Relaxed structures: MgCd3Zn4O8

One point defect at a time was put into MgCd3Zn4O8: Zn vacancy (site 1 of 3); Zn vacancy (site 3 of 3); Cd interstitial. The perfect cell has 32 atoms. Its lattice was held, and the atoms relaxed.

A neutral Zn vacancy (site 1 of 3) in MgCd3Zn4O8 (Cm), 32-atom cell, spin-polarized, relaxed in PBEsol:
31
Lattice="0 -6.7052 0 -5.9232 -3.3526 0.0236 0.0437 0 -10.6575" pbc="T T T"
Cd -4.713 -4.999 -10.497
O -1.874 -6.943 -8.774
O -2.19 -3.221 -8.801
O -4.888 -8.468 -8.424
O -5.093 -4.926 -8.413
Zn -2.967 -8.333 -8.032
Mg -0.105 -6.652 -7.951
Cd -0.209 -3.385 -8.041
O -0.149 -6.679 -5.992
O -2.78 -1.653 -6.024
O -2.717 -5.026 -5.786
O -0.133 -3.332 -5.831
Cd -4.788 -4.984 -5.492
Cd -4.837 -8.387 -5.328
Zn -1.953 -6.707 -5.3
Zn -1.992 -3.328 -5.317
O -1.94 -6.726 -3.299
O -2.1 -3.33 -3.335
O -4.805 -4.91 -3.223
O -4.835 -8.48 -3.133
Zn -2.924 -8.355 -2.69
Zn -2.916 -5.049 -2.729
Cd -0.012 -3.306 -2.689
Mg 0.008 -0.019 -2.69
O -2.765 -5.069 -0.73
O -2.812 -1.679 -0.73
O -0.096 -0.056 -0.732
O -0.104 -3.333 -0.492
Cd -4.857 -8.439 0.014
Zn -1.918 -6.739 -0.031
Zn -1.998 -3.361 -0.046

A neutral Zn vacancy (site 3 of 3) in MgCd3Zn4O8 (Cm), 32-atom cell, spin-polarized, relaxed in PBEsol:
31
Lattice="0 -6.7052 0 -5.9232 -3.3526 0.0236 0.0437 0 -10.6575" pbc="T T T"
O -1.926 -6.705 -8.694
O -2.116 -3.353 -8.727
O -4.868 -8.441 -8.456
O -4.868 -4.97 -8.456
Zn -2.924 -8.349 -8.06
Zn -2.924 -5.062 -8.06
Mg -0.007 -6.705 -8.003
Cd -0.142 -3.353 -7.743
O -2.724 -8.203 -6.141
O -2.724 -5.208 -6.141
O -0.03 -6.705 -6.023
O -5.82 -6.705 -5.575
Cd -4.636 -8.481 -5.311
Zn -1.841 -6.705 -5.321
Cd -4.636 -4.93 -5.311
O -1.985 -6.705 -3.316
O -2.276 -3.353 -3.181
O -4.865 -8.495 -3.118
O -4.865 -4.916 -3.118
Cd -0.173 -3.353 -3.024
Mg -0.046 -6.705 -2.655
Zn -2.961 -8.348 -2.649
Zn -2.961 -5.063 -2.649
O -0.171 -6.705 -0.695
O -2.863 -5.06 -0.654
O -0.221 -3.353 -0.712
O -2.863 -1.645 -0.654
Zn -2.03 -3.353 -0.058
Cd -4.946 -8.347 -0.003
Zn -1.98 -6.705 -0.008
Cd -4.946 -5.063 -0.003

A neutral Cd interstitial in MgCd3Zn4O8 (Cm), 32-atom cell, relaxed in PBEsol:
33
Lattice="0 -6.7052 0 -5.9232 -3.3526 0.0236 0.0437 0 -10.6575" pbc="T T T"
Zn -0.579 -1.406 -9.766
O -2.154 -3.385 -8.782
O -1.806 -6.87 -8.633
O -4.879 -8.448 -8.525
O -5.045 -4.835 -8.341
Zn -2.998 -8.395 -8.085
Zn -3.104 -4.99 -8.133
Cd -0.094 -3.399 -7.918
Mg -0.001 -6.533 -7.768
O -2.89 -5.01 -6.164
O -2.885 -8.306 -6.143
O -0.161 -6.552 -5.863
O -0.15 -3.284 -5.755
Zn -2.073 -3.295 -5.53
Zn -2.043 -6.672 -5.425
Cd -4.896 -4.898 -5.239
Cd -4.806 -8.303 -5.132
O -2.42 -3.161 -3.639
O -2.205 -6.678 -3.465
O -5.049 -8.298 -2.981
Zn -3.02 -4.909 -2.975
O -5.06 -4.737 -2.995
Zn -3.112 -8.282 -2.71
Cd -0.392 -3.177 -2.656
Mg -0.39 -6.405 -2.536
O -1.636 -4.766 -1.571
Cd -4.444 -4.82 -0.662
O -2.955 -1.767 -0.745
O -0.166 -6.78 -0.541
Zn -2.114 -3.457 -0.154
O -0.168 -2.951 -0.2
Cd -5.055 -8.237 -0.078
Cd -2.415 -6.374 -0.136
